Crystal record: TiW2CrCo8 (P3m1)

This crystal was modelled from TiW2MoCo8 (P3m1; itself made from TaMoCo4 by substitution) by replacing Mo by Cr.

Method
We optimised the atoms and lattice with plane-wave r2SCAN in VASP, keeping the symmetry. For comparison we relaxed it with PBEsol (VASP) and the machine-learned potential MACE-MPA-0.

Computing times, on virtual CPUs of a shared AMD EPYC server
Method | k-points | One run
r2SCAN (VASP) | 8×8×5 | 5.2 min on 16 CPUs
PBEsol (VASP) | 8×8×5 | 3.8 min on 8 CPUs
MACE-MPA-0 | n/a | under 1 s on 1 CPU
One run is the wall time to compute the 12-atom cell from scratch, at fixed geometry with those k-points, plus any analysis of its bands, orbitals and charges, which differs between methods.

r2SCAN tends to overstate a metal's moments. The density of states is a broadened average over interpolated bands, and can be 20% or more from the value at the Fermi level itself. The spins were started parallel, and another order may lie lower.

Structure
The crystal is trigonal (P3m1). Its primitive cell in POSCAR format:
TiW2CrCo8
1.0
4.7133 0 0
-2.3567 4.0818 0
0 0 7.6229
Ti Co Cr W
1 8 1 2
Direct
0.3333 0.6667 0.0676
0 0 0.4982
0 0 0.9963
0.8296 0.1704 0.2502
0.8296 0.6592 0.2502
0.3408 0.1704 0.2502
0.1713 0.8287 0.7489
0.1713 0.3426 0.7489
0.6574 0.8287 0.7489
0.3333 0.6667 0.4458
0.6667 0.3333 0.5625
0.6667 0.3333 0.9324

Properties
Property | r2SCAN | PBEsol | MACE-MPA-0
Formation energy (eV/atom) | 0.020 | −0.058 | −0.037
Spin moment per atom (μB) | 1.41 | 0.41 | n/a
Volume per atom (Å³) | 12.22 | 11.44 | 12.04
Bulk modulus (GPa) | n/a | n/a | 197
Density of states within 0.4 eV of E_F (states/eV per atom) | 1.07 | 1.44 | n/a

It has no band gap in r2SCAN, and the states at the Fermi level are mainly Co d.

Stability
At 0 K, MACE-MPA-0 finds no imaginary vibration in a supercell of 48 atoms.